Relaxed structures: TiNbCN

Films of TiNbCN with (110) faces were cut to different thicknesses. Each has the bulk's composition, and bare surfaces. The in-plane lattice was held at the bulk's, and all atoms relaxed.

The (110) surface of TiNbCN (I41md), 4.6 Å film, relaxed in r2SCAN:
12
Lattice="5.3644 -0.0027 0 -1.8135 5.0486 0 0 0 16.0638" pbc="T T F"
C 1.808 2.48 6.453
Nb 3.576 1.293 6.641
N -1.723 5.015 6.571
Ti -0.123 3.818 6.671
C 2.651 0.02 8.032
Ti 0.895 1.256 8.032
N -0.897 2.518 8.032
Nb 2.634 3.805 8.032
Ti 3.504 1.347 9.393
Nb -0.048 3.769 9.423
N 1.838 2.449 9.493
C -1.762 5.033 9.611

The (110) surface of TiNbCN (I41md), 4.6 Å film, relaxed in PBEsol:
12
Lattice="5.3228 0.0013 0 -1.7957 5.0107 0 0 0 16.0638" pbc="T T F"
C 1.779 2.475 6.461
N -1.724 4.995 6.561
Nb 3.577 1.263 6.653
Ti -0.112 3.788 6.673
C 2.63 0.023 8.032
Ti 0.882 1.253 8.032
N -0.887 2.498 8.032
Nb 2.627 3.772 8.032
Ti 3.483 1.334 9.391
Nb -0.013 3.723 9.411
N 1.802 2.444 9.502
C -1.762 5.007 9.603

The (110) surface of TiNbCN (I41md), 6.1 Å film, relaxed in r2SCAN:
16
Lattice="5.3644 -0.0027 0 -1.8135 5.0486 0 0 0 17.5957" pbc="T T F"
C 1.786 2.494 6.468
Nb 3.558 1.302 6.649
N -1.755 5.037 6.577
Ti -0.062 3.771 6.68
Ti 0.898 1.226 7.93
Nb 2.642 3.818 7.945
C 2.654 0.025 7.972
N -0.881 2.514 7.984
C 5.336 0.023 9.623
N 1.801 2.512 9.612
Ti 3.58 1.224 9.666
Nb -0.04 3.82 9.65
Nb 0.875 1.303 10.947
Ti 2.62 3.77 10.916
N 0.927 5.035 11.019
C -0.896 2.495 11.128

The (110) surface of TiNbCN (I41md), 6.1 Å film, relaxed in PBEsol:
16
Lattice="5.3228 0.0013 0 -1.7957 5.0107 0 0 0 17.5957" pbc="T T F"
C 1.771 2.481 6.475
N -1.748 5.007 6.575
Nb 3.55 1.275 6.662
Ti -0.065 3.755 6.69
C 2.634 0.027 7.989
Ti 0.887 1.233 7.951
N -0.874 2.491 7.993
Nb 2.631 3.777 7.964
C 5.295 0.028 9.607
Ti 3.548 1.234 9.644
N 1.788 2.492 9.603
Nb -0.031 3.776 9.632
Nb 0.889 1.275 10.933
Ti 2.597 3.755 10.906
N 0.913 5.008 11.021
C 4.432 2.481 11.121

The (110) surface of TiNbCN (I41md), 7.7 Å film, relaxed in r2SCAN:
20
Lattice="5.3644 -0.0027 0 -1.8135 5.0486 0 0 0 19.1276" pbc="T T F"
C 1.763 2.491 6.447
N -1.755 5.028 6.59
Nb 3.578 1.298 6.654
Ti -0.081 3.753 6.69
Ti 0.905 1.228 7.909
Nb 2.608 3.785 7.921
C 2.655 0.019 7.965
N -0.891 2.502 8.032
C 5.335 0.018 9.564
Ti 3.61 1.232 9.564
N 1.803 2.504 9.564
Nb -0.06 3.815 9.564
N 0.895 5.04 11.095
Nb 0.869 1.313 11.206
C 4.43 2.54 11.163
Ti 2.701 3.779 11.219
Ti -0.009 3.855 12.438
Nb 3.537 1.24 12.474
N -1.774 5.001 12.537
C 1.801 2.546 12.681

The (110) surface of TiNbCN (I41md), 7.7 Å film, relaxed in PBEsol:
20
Lattice="5.3228 0.0013 0 -1.7957 5.0107 0 0 0 19.1276" pbc="T T F"
C 1.751 2.479 6.467
N -1.742 5.002 6.584
Nb 3.573 1.269 6.675
Ti -0.081 3.751 6.706
Ti 0.894 1.241 7.933
Nb 2.606 3.753 7.941
C 2.636 0.027 7.992
N -0.88 2.486 8.038
C 5.294 0.022 9.564
Ti 3.57 1.234 9.564
N 1.795 2.484 9.564
Nb -0.045 3.779 9.564
C 4.392 2.522 11.136
N 0.89 5.001 11.089
Nb 0.874 1.292 11.187
Ti 2.661 3.752 11.195
Ti -0.031 3.821 12.422
Nb 3.539 1.221 12.452
N -1.769 4.963 12.544
C 1.785 2.526 12.661

The (110) surface of TiNbCN (I41md), 9.2 Å film, relaxed in r2SCAN:
24
Lattice="5.3644 -0.0027 0 -1.8135 5.0486 0 0 0 20.6595" pbc="T T F"
C 1.763 2.497 6.443
Nb 3.562 1.298 6.635
N -1.754 5.031 6.579
Ti -0.059 3.764 6.672
Ti 0.901 1.227 7.893
Nb 2.628 3.798 7.931
C 2.658 0.03 7.973
N -0.881 2.51 8.01
Ti 3.608 1.216 9.535
Nb -0.041 3.845 9.546
C 5.339 0.021 9.559
N 1.807 2.515 9.593
Nb 0.865 1.321 11.114
C 4.432 2.545 11.101
Ti 2.701 3.74 11.124
N 0.9 5.039 11.067
N -1.788 5.035 12.649
Nb 3.535 1.274 12.728
C 1.752 2.555 12.686
Ti -0.006 3.752 12.767
Ti 0.848 1.239 13.987
Nb 2.656 3.822 14.025
N -0.848 2.507 14.08
C 0.857 5.021 14.217

The (110) surface of TiNbCN (I41md), 9.2 Å film, relaxed in PBEsol:
24
Lattice="5.3228 0.0013 0 -1.7957 5.0107 0 0 0 20.6595" pbc="T T F"
C 1.75 2.483 6.463
N -1.744 5.003 6.585
Nb 3.557 1.276 6.659
Ti -0.065 3.746 6.692
Ti 0.892 1.233 7.925
C 2.637 0.032 7.993
N -0.873 2.49 8.026
Nb 2.616 3.763 7.958
Ti 3.573 1.221 9.541
C 5.295 0.023 9.561
N 1.794 2.493 9.593
Nb -0.033 3.803 9.552
Nb 0.865 1.297 11.108
C 4.397 2.529 11.099
Ti 2.675 3.727 11.118
N 0.897 4.999 11.067
N -1.771 4.995 12.634
Nb 3.514 1.257 12.701
C 1.739 2.537 12.666
Ti -0.006 3.738 12.735
Ti 0.833 1.241 13.967
Nb 2.66 3.782 14.001
N -0.847 2.498 14.074
C 0.852 4.988 14.197
